Computed properties of TaVSi2P2 (P4mm)

TaVSi2P2 was built from TaVSi2As2 (P4mm) by replacing As by P.

How was it computed?
r2SCAN: meta-GGA DFT (our DFT code), gave the structure
HSE06: hybrid DFT (our DFT code), relaxed for itself
PBEsol: plane-wave DFT (our DFT code), relaxed for itself
PET-OMat-S: machine-learned potential, relaxed for itself

Computing times, on virtual CPUs of a shared Intel Xeon server
Method | k-points | One run
r2SCAN (our DFT code) | 10×10×5 | 54 s on 1 CPU
PBEsol (our DFT code) | 10×10×5 | 34 s on 1 CPU
MS2 (VASP) | 10×10×5 | not given
MN12-SX (VASP) | 10×10×4 | not given
HSE06 (our DFT code) | 8×8×4 | 1.8 min on 2 CPUs
PET-OMat-S | n/a | under 1 s on 1 CPU
PBEsol+DMFT (w2dynamics) | 12×12×6 | not given
One run is the wall time to compute the 6-atom cell from scratch, at fixed geometry with those k-points, plus any analysis of its bands, orbitals and charges, which differs between methods. MN12-SX (VASP) takes its exact exchange from every second k-point along each axis. DMFT's k-points and times are for primitive cells, which can have fewer atoms, and one run covers its bands and all the iterations of its loop.

The formation energy's elemental references include orthorhombic P. HSE06 tends to make a metal's bands too wide and its moments too large, so a GGA is often nearer to measurement. The density of states is a broadened average over interpolated bands, and can be 20% or more from the value at the Fermi level itself.

What does the calculation predict?
Property | r2SCAN | HSE06 | PBEsol | PET-OMat-S
Formation energy (eV/atom) | −0.584 | −0.656 | −0.663 | −0.567
Volume per atom (Å³) | 14.16 | 13.95 | 13.89 | 14.30
Bulk modulus (GPa) | n/a | 188 | 183 | 171
Density of states at E_F (states/eV per atom) | 0.24 | 0.15 | 0.26 | n/a
Shear modulus (GPa) | n/a | n/a | 108 | 118
Debye temperature from elasticity (K) | n/a | n/a | 542 | 566
Highest phonon at Γ (cm⁻¹) | 500 | 514 | 511 | 475

It has no band gap in r2SCAN, and the states at the Fermi level are mainly V d and Ta d. It has none in MN12-SX or HSE06 either. Dynamical mean-field theory (PBEsol+DMFT in w2dynamics; U = 4.9 eV and J = 0.64 eV on V d; a static U of 2 eV on P p) describes the paramagnet at 600 K. Such results depend on U and J, and some true Mott insulators stay metals. The paramagnet is a Fermi liquid. It has a mass enhancement of 1.1 and no large unscreened d moment.

What is known of its stability?
At 0 K, r2SCAN finds no imaginary vibration at the zone centre.

Where are the atoms?
The crystal is tetragonal (P4mm). Its primitive cell in POSCAR format:
TaVSi2P2
1.0
3.3662 0 0
0 3.3662 0
0 0 7.4966
Si V P Ta
2 1 2 1
Direct
0.5 0 0.7367
0 0.5 0.7367
0.5 0.5 0.4834
0 0 0.3616
0.5 0.5 0.1496
0 0 0.0113